Relaxed structures: GaAlP2

One point defect at a time was put into GaAlP2: P-on-Al antisite; Ga vacancy; Ga interstitial. The perfect cell has 32 atoms. Its lattice was held, and the atoms relaxed.

A neutral Ga interstitial in GaAlP2 (P-4m2), 32-atom cell, relaxed in PBEsol (VASP):
{"group": "I-42m", "cell": {"a": 10.915, "c": 10.9}, "sites": [["Al", "8f", 0, 0.2556, 0], ["Al", "8g", 0, 0.2507, 0.5], ["Ga", "2a", 0, 0, 0], ["Ga", "4d", 0, 0.5, 0.25], ["Ga", "4e", 0, 0, 0.2591], ["Ga", "8i", 0.244, 0.244, 0.7568], ["P", "8i", 0.1259, 0.1259, 0.623], ["P", "8i", 0.1306, 0.1306, 0.1307], ["P", "16j", 0.1235, 0.3755, 0.3751]]}
